W3Pd (Pm-3n)

This crystal was derived from Nb3Pd (Pm-3n) by replacing Nb by W.

Structure relaxed by r2SCAN in our DFT code. Also run on that structure: the hybrid HSE06 (our DFT code). Relaxed separately: PBEsol (our DFT code) and the machine-learned potential PET-OMat-S.

Computing times, on virtual CPUs of a shared AMD EPYC server
Method | k-points | One run
r2SCAN (our DFT code) | 8×8×8 | 43 s on 1 CPU
PBEsol (our DFT code) | 8×8×8 | 21 s on 1 CPU
mBEEF (VASP) | 8×8×8 | not given
rSCAN (GPAW) | 8×8×8 | not given
HSE06 (our DFT code) | 7×7×7 | 31 s on 8 CPUs
HSE12s+SOC (our DFT code) | 7×7×7 | 1.8 min on 16 CPUs
PET-OMat-S | n/a | under 1 s on 1 CPU
One run is the wall time to compute the 8-atom cell from scratch, at fixed geometry with those k-points, plus any analysis of its bands, orbitals and charges, which differs between methods.

HSE06 tends to make a metal's bands too wide and its moments too large, so a GGA is often nearer to measurement. The density of states is a broadened average over interpolated bands, and can be 20% or more from the value at the Fermi level itself.

{"space_group": "Pm-3n (No. 223)", "abc_angstrom": [4.994, 4.994, 4.994], "angles": [90, 90, 90], "sites": [["W", "6c", 0, 0.5, 0.25], ["Pd", "2a", 0, 0, 0]]}

Property | r2SCAN | HSE06 | PBEsol | PET-OMat-S
Formation energy (eV/atom) | 0.239 | n/a | 0.167 | 0.210
Volume per atom (Å³) | 15.57 | n/a | 15.37 | 15.94
Bulk modulus (GPa) | n/a | n/a | 299 | 259
Density of states at E_F (states/eV per atom) | 0.91 | 0.75 | 0.91 | n/a
Shear modulus (GPa) | n/a | n/a | 104 | 50
Debye temperature from elasticity (K) | n/a | n/a | 326 | 229
Highest phonon at Γ (cm⁻¹) | n/a | n/a | 248 | 232

It has no band gap in r2SCAN, and the states at the Fermi level are mainly W d. It has none in HSE06 or HSE12s+SOC either.

At 0 K, PBEsol finds an imaginary vibration in a supercell of 64 atoms, which may only come from too few k-points. In r2SCAN it is unstable against its elements.